Crystal record: Pt10In2CS (Pmmm)

This crystal was derived from Pt10In2CSe (Pmmm; itself made from Pt5InP by substitution) by replacing Se by S.

How was it computed?
Structure relaxed by PBE in the program VASP. Relaxed separately: the machine-learned potential SevenNet-l3i5.

Computing times, on virtual CPUs of a shared server
Method | k-points | One run
PBE (VASP) | 8×5×4 | 2.5 min on 6 CPUs
SevenNet-l3i5 | n/a | under 1 s on 1 CPU
One run is the wall time to compute the 14-atom cell from scratch, at fixed geometry with those k-points, plus any analysis of its bands, orbitals and charges, which differs between methods.

A machine-learned potential finds that this structure, once disturbed, distorts and gains at least 77 meV per atom. The density of states is a broadened average over interpolated bands, and can be 20% or more from the value at the Fermi level itself. The formation energy's elemental references include diamond-cubic C and the S8 molecule.

Where are the atoms?
Orthorhombic, Pmmm (No. 47), with a = 4.139 Å, b = 7.056 Å, c = 7.558 Å
C 1g (0, 1/2, 1/2)
S 1e (0, 1/2, 0)
In 2s (1/2, 0, 0.253)
Pt 2o (1/2, 0.293, 0), 4u (0, 0.303, 0.263), 1a (0, 0, 0), 2p (1/2, 0.305, 1/2), 1c (0, 0, 1/2)

What does the calculation predict?
Property | Method and value
Formation energy (eV/atom) | PBE gives 0.022, SevenNet-l3i5 gives 0.012
Volume per atom (Å³) | PBE gives 15.77, SevenNet-l3i5 gives 15.80
Density of states within 0.4 eV of E_F (states/eV per atom) | PBE gives 0.39

It has no band gap in PBE, and the states at the Fermi level are mainly Pt d.

What is known of its stability?
At 0 K, SevenNet-l3i5 finds it unstable, with imaginary vibration at the zone centre (down to 253i cm⁻¹). In PBE it is unstable against its elements.